Relaxed structures: MoFe

In MoFe, every Fe atom was replaced by Co or Ni. Each began in the structure of MoFe, and the atoms and the lattice relaxed within its symmetry.

MoFe (P4/mmm), spin-polarized, unstable to distortion according to a learned potential, relaxed in PBE:
{"group": "P4/mmm", "cell": {"a": 2.755, "c": 10.77}, "sites": [["Fe", "1d", 0.5, 0.5, 0.5], ["Fe", "2g", 0, 0, 0.3626], ["Mo", "1a", 0, 0, 0], ["Mo", "2h", 0.5, 0.5, 0.2064]]}

MoCo (P4/mmm), spin-polarized, unstable to distortion according to a learned potential, relaxed in PBE:
{"group": "P4/mmm", "cell": {"a": 2.645, "c": 11.472}, "sites": [["Co", "1d", 0.5, 0.5, 0.5], ["Co", "2g", 0, 0, 0.3609], ["Mo", "1a", 0, 0, 0], ["Mo", "2h", 0.5, 0.5, 0.2021]]}
